Cubic MnCoNiPb from first principles

This crystal was built from MnCoNiSn (F-43m) by replacing Sn by Pb.

How was it computed?
The geometry is from PBE (GPAW, 650 eV cutoff) under symmetry constraints. Single-point runs followed with r2SCAN (VASP). Values from the machine-learned potential SevenNet-l3i5 follow a separate relaxation.

Computing times, on virtual CPUs of a shared server
Method | k-points | One run
PBE (GPAW) | 11×11×11 | 91 s on 6 CPUs
r2SCAN (VASP) | 11×11×11 | not given
SevenNet-l3i5 | n/a | under 1 s on 1 CPU
One run is the wall time to compute the 4-atom cell from scratch, at fixed geometry with those k-points, plus any analysis of its bands, orbitals and charges, which differs between methods.

The density of states is a broadened average over interpolated bands, and can be 20% or more from the value at the Fermi level itself. The formation energy's elemental references include antiferromagnetic fcc Mn. The spins were started parallel, and another order may lie lower.

What does the calculation predict?
Property | Method and value
Formation energy (eV/atom) | PBE gives 0.217, SevenNet-l3i5 gives 0.144
Spin moment per atom (μB) | PBE gives 1.31, r2SCAN gives 1.50
Volume per atom (Å³) | PBE gives 14.61, SevenNet-l3i5 gives 14.34
Bulk modulus (GPa) | SevenNet-l3i5 gives 126
Density of states at E_F (states/eV per atom) | PBE gives 0.82, r2SCAN gives 0.22
Highest phonon at Γ (cm⁻¹) | SevenNet-l3i5 gives 201

It has no band gap in PBE, and the states at the Fermi level are mainly Co d and Ni d.

What is known of its stability?
At 0 K, PBE in the program VASP finds no imaginary vibration at the zone centre. In PBE it is unstable against its elements.

Where are the atoms?
data_MnCoNiPb
_symmetry_space_group_name_H-M 'F-43m'
_symmetry_Int_Tables_number 216
_cell_length_a 6.16
_cell_length_b 6.16
_cell_length_c 6.16
_cell_angle_alpha 90
_cell_angle_beta 90
_cell_angle_gamma 90
loop_
_atom_site_label
_atom_site_fract_x
_atom_site_fract_y
_atom_site_fract_z
Mn1 0 0 0
Co1 0.25 0.25 0.75
Ni1 0.25 0.25 0.25
Pb1 0 0 0.5